Ni6PGaSn (P-6)

Ni6PGaSn was modelled from Ti6BSi2 (P-62m) by replacing Ti by Ni, then replacing Si by Sn, then replacing B by P, then replacing 50% of the Sn by Ga in an ordered pattern.

PBE: plane-wave DFT (our DFT code), gave the structure
PET-OMat-S: machine-learned potential, relaxed for itself
PBEsol: plane-wave DFT (VASP), relaxed for itself

Computing times, on virtual CPUs of a shared Intel Xeon (Granite Rapids) server
Method | k-points | One run
PBE (our DFT code) | 6×6×10 | 2 min on 1 CPU
PBEsol (VASP) | 6×6×10 | not given
r2SCAN (VASP) | 6×6×10 | not given
PET-OMat-S | n/a | under 1 s on 1 CPU
One run is the wall time to compute the 9-atom cell from scratch, at fixed geometry with those k-points, plus any analysis of its bands, orbitals and charges, which differs between methods.

The density of states is a broadened average over interpolated bands, and can be 20% or more from the value at the Fermi level itself. The properties listed below are for a state with no moment on Ni. The formation energy's elemental references include orthorhombic P.

The crystal is hexagonal (P-6). Its primitive cell in POSCAR format:
Ni6PGaSn
1.0
5.5249 0 -3.1898
-5.5249 0 -3.1898
0 3.229 0
P Ga Sn Ni
1 1 1 6
Direct
0 0 0
0.3333 0.6667 0.5
0.6667 0.3333 0.5
0.2378 0.9943 0.5
0.7564 0.7622 0.5
0.0057 0.2436 0.5
0.6178 0.9811 0
0.3633 0.3822 0
0.0189 0.6367 0

At 0 K, PET-OMat-S finds it unstable, with imaginary vibration in a supercell of 18 atoms (down to 39i cm⁻¹).

Method | Formation energy (eV/atom) | Volume per atom (Å³) | Bulk modulus (GPa) | Density of states within 0.4 eV of E_F (states/eV per atom)
PBE | −0.342 | 12.65 | n/a | 0.33
PET-OMat-S | −0.340 | 12.53 | 157 | n/a
PBEsol | −0.405 | 12.10 | n/a | 0.30

It has no band gap in PBE, and the states at the Fermi level are mainly Ni d.